CuCoCrO4 (Cmcm)

The starting structure is that of LiFeVO4 (Cmcm), with Fe replaced by Co, Li replaced by Cu, and V replaced by Cr.

Method
VASP relaxed the atoms and the lattice in PBE+U, with PBE PAW potentials (O, Cr_pv, Co, Cu), a 520 eV cutoff, Gaussian smearing of 0.05 eV, U = 3.7 eV on Cr d, U = 3.32 eV on Co d and 5×5×4 k-points along the computed cell's own vectors. r2SCAN was run once at that geometry, with no U, from the same starting spins. Its potential for Cr has the 3p shell in the core. The spins are collinear and spin–orbit coupling is left out, so no moment has an orbital part. An atom's moment is the part within a sphere round it, so the atoms' moments needn't add up to the cell's. In a test, such moments on V to Ni lay typically 0.2 to 0.4 μB from measured ordered moments. In a test, a search of spin orders like the one below ended with antiparallel spins for three in four known antiferromagnets, and with parallel ones for seven in eight ferromagnets.

Computing times, on virtual CPUs of a shared Intel Xeon server
Method | k-points | Work | Runs | Total CPU time
PBE+U (VASP) | 5×5×4 | 1 cell of 14 atoms, relaxed | 14 | 9.6 h
r2SCAN (VASP) | 5×5×4 | 1 cell of 14 atoms, fixed geometry | 1 | 36 min
A total includes any relaxation, mostly from another method's geometry, and further runs for band edges, spin states, other properties or references, whose cells and meshes can differ.

In a metal, r2SCAN tends to overstate moments. The PBE+U formation energy is against the pure elements, each relaxed by the same method but with no U on Cr or Co. It includes the fitted corrections of Wang et al. (2021) that the Materials Project uses: −0.687 eV for each O, −1.999 eV for each Cr and −1.638 eV for each Co. In a test on known compounds, such values lay typically 0.05 eV per atom from measured enthalpies, and over 0.18 in one case of ten. It doesn't show whether the crystal is stable against other compounds.

Results
Net spin moment of the 14-atom cell: PBE+U gives 8.00 μB, r2SCAN gives 7.97 μB
Formation energy: PBE+U gives −1.375 eV/atom
Volume: PBE+U gives 11.21 Å³ per atom

In PBE+U the state given has antiparallel spins that don't cancel, and no gap or one of under 0.1 eV. Its spins started with sizes of 4 μB on Cr, 4 μB on Co and 1 μB on Cu. The crystal was first relaxed from a start with parallel spins, and two other patterns of signs were then tried at that geometry. The first state is the one given. The nearest other had antiparallel spins that don't cancel, with a net moment of 2.00 μB for this cell, and lay 4 meV per atom of Co, Cr or Cu above it. So small a difference leaves the true order open. The relaxation kept the symmetry of the atoms and their starting spins. Any distortions of under 0.02 Å were then averaged out.

Structure
The crystal is orthorhombic, Cmcm (No. 63), with a = 5.702 Å, b = 8.584 Å, c = 6.414 Å. These and the sites are of the conventional cell, and the computed one has 14 atoms.

Element | Site | Position | Spin moment in PBE+U (μB) | Spin moment in r2SCAN (μB)
O | 8f | 0, 0.7387, 0.0252 | −0.10 | −0.03
O | 8g | 0.2490, 0.4876, 1/4 | −0.06 | −0.01
Cr | 4c | 0, 0.1417, 3/4 | 1.99 | 1.71
Co | 4b | 0, 1/2, 0 | 2.66 | 2.60
Cu | 4c | 0, 0.1866, 1/4 | −0.38 | −0.31